Crystal record: CaAl2Te4 (P4/nbm)

The starting structure is a calculated one, made by putting other elements into a structure from the Materials Project or the Crystallography Open Database and relaxing it with the learned potential PET-OMat.

How was it computed?
HSE06: hybrid DFT (VASP), gave the structure
r2SCAN: meta-GGA DFT (VASP), relaxed for itself
PET-OMat-S: machine-learned potential, relaxed for itself

Computing times, on virtual CPUs of a shared Intel Xeon server
Method | k-points | One run
HSE06 (VASP) | 2×2×3 | 8.8 min on 4 CPUs
r2SCAN (VASP) | 3×3×4 | 4.4 min on 1 CPU
r2SCAN+D4 (VASP) | 3×3×4 | 5.8 min on 1 CPU
HSE03 (VASP) | 2×2×3 | 3.4 min on 8 CPUs
PET-OMat-S | n/a | under 1 s on 1 CPU
One run is the wall time to compute the 14-atom cell from scratch, at fixed geometry with those k-points, plus any analysis of its bands, orbitals and charges, which differs between methods. Semilocal runs correct the energies, forces and stresses of HSE06 (VASP) and HSE03 (VASP) for a coarse k-mesh, and a single run's time leaves them out.

Spin-orbit coupling is left out of the properties listed below, though the crystal holds Te. The HSE06 k-mesh is coarse, which can put its gap about 0.05 eV off.

What does the calculation predict?
Band gap (eV): HSE06 gives 1.98, r2SCAN gives 1.72
Formation energy (eV/atom): HSE06 gives −0.933, r2SCAN gives −0.933, PET-OMat-S gives −0.784
Volume per atom (Å³): HSE06 gives 31.60, r2SCAN gives 32.06, PET-OMat-S gives 32.30
Bulk modulus (GPa): PET-OMat-S gives 25
Harmonic-mean electron mass (m_e): r2SCAN gives 0.276
Harmonic-mean hole mass (m_e): r2SCAN gives 0.51

In HSE06 the conduction edge is mainly Al s and Te p. GAM in the program VASP disagrees on the formation energy, giving −0.309 eV/atom. PBEsol in the program GPAW disagrees on the band gap, giving 1.21 eV.

What is known of its stability?
At 0 K, PBEsol in the program GPAW finds no imaginary vibration at the zone centre, though GAM in the program VASP finds almost no stiffness against one strain.

Where are the atoms?
The crystal is tetragonal, P4/nbm (No. 125, origin choice 1), with a = 8.120 Å, c = 6.709 Å. Its sites are Al 2c (0, 1/2, 0), 2d (0, 1/2, 1/2); Ca 2a (0, 0, 0); Te 8m (0.176, 0.324, 0.247). Ca has 8 Te at 3.42 Å; Al has 4 Te at 2.62 to 2.64 Å.